Relaxed structures: ZrTa4C3

The amount of Hf in ZrTa4C3 was varied, by putting it in place of one Zr atom in cells of 48 and 32 atoms. In each cell the atoms and the lattice relaxed.

Hf substituting for Zr in ZrTa4C3 (P63/mmc), 16.7% Hf, relaxed in r2SCAN (VASP):
{"group": "P-62m", "cell": {"a": 5.435, "c": 25.666}, "sites": [["C", "2e", 0, 0, 0.1484], ["C", "4h", "1/3", "2/3", 0.1484], ["C", "6i", 0, 0.3333, 0.2504], ["C", "6i", 0, 0.6663, 0.3523], ["Hf", "1b", 0, 0, 0.5], ["Ta", "2e", 0, 0, 0.302], ["Ta", "4h", "1/3", "2/3", 0.3022], ["Ta", "6i", 0, 0.3319, 0.3995], ["Ta", "6i", 0, 0.3333, 0.1013], ["Ta", "6i", 0, 0.6666, 0.1986], ["Zr", "2d", "1/3", "2/3", 0.5], ["Zr", "3f", 0, 0.6663, 0]]}

Hf substituting for Zr in ZrTa4C3 (P63/mmc), 16.7% Hf, relaxed in PBEsol (VASP):
{"group": "P-62m", "cell": {"a": 5.394, "c": 25.557}, "sites": [["C", "2e", 0, 0, 0.1482], ["C", "4h", "1/3", "2/3", 0.1482], ["C", "6i", 0, 0.3334, 0.2503], ["C", "6i", 0, 0.6663, 0.3524], ["Hf", "1b", 0, 0, 0.5], ["Ta", "2e", 0, 0, 0.3019], ["Ta", "4h", "1/3", "2/3", 0.3021], ["Ta", "6i", 0, 0.3319, 0.3994], ["Ta", "6i", 0, 0.3333, 0.1012], ["Ta", "6i", 0, 0.6666, 0.1986], ["Zr", "2d", "1/3", "2/3", 0.5], ["Zr", "3f", 0, 0.6663, 0]]}

Hf substituting for Zr in ZrTa4C3 (P63/mmc), 25% Hf, relaxed in r2SCAN (VASP):
{"group": "P-6m2", "cell": {"a": 3.137, "c": 51.328}, "sites": [["C", "2g", 0, 0, 0.1242], ["C", "2g", 0, 0, 0.3747], ["C", "2h", "1/3", "2/3", 0.0733], ["C", "2h", "1/3", "2/3", 0.4257], ["C", "2i", "2/3", "1/3", 0.1752], ["C", "2i", "2/3", "1/3", 0.3237], ["Hf", "1e", "2/3", "1/3", 0], ["Ta", "2g", 0, 0, 0.0496], ["Ta", "2g", 0, 0, 0.1988], ["Ta", "2g", 0, 0, 0.3002], ["Ta", "2g", 0, 0, 0.4493], ["Ta", "2h", "1/3", "2/3", 0.1501], ["Ta", "2h", "1/3", "2/3", 0.3489], ["Ta", "2i", "2/3", "1/3", 0.0983], ["Ta", "2i", "2/3", "1/3", 0.4006], ["Zr", "1f", "2/3", "1/3", 0.5], ["Zr", "2h", "1/3", "2/3", 0.2495]]}

Hf substituting for Zr in ZrTa4C3 (P63/mmc), 25% Hf, relaxed in PBEsol (VASP):
{"group": "P-6m2", "cell": {"a": 3.115, "c": 51.07}, "sites": [["C", "2g", 0, 0, 0.1243], ["C", "2g", 0, 0, 0.3748], ["C", "2h", "1/3", "2/3", 0.0733], ["C", "2h", "1/3", "2/3", 0.4259], ["C", "2i", "2/3", "1/3", 0.1754], ["C", "2i", "2/3", "1/3", 0.3237], ["Hf", "1e", "2/3", "1/3", 0], ["Ta", "2g", 0, 0, 0.0497], ["Ta", "2g", 0, 0, 0.1989], ["Ta", "2g", 0, 0, 0.3002], ["Ta", "2g", 0, 0, 0.4494], ["Ta", "2h", "1/3", "2/3", 0.1502], ["Ta", "2h", "1/3", "2/3", 0.3489], ["Ta", "2i", "2/3", "1/3", 0.0985], ["Ta", "2i", "2/3", "1/3", 0.4006], ["Zr", "1f", "2/3", "1/3", 0.5], ["Zr", "2h", "1/3", "2/3", 0.2495]]}
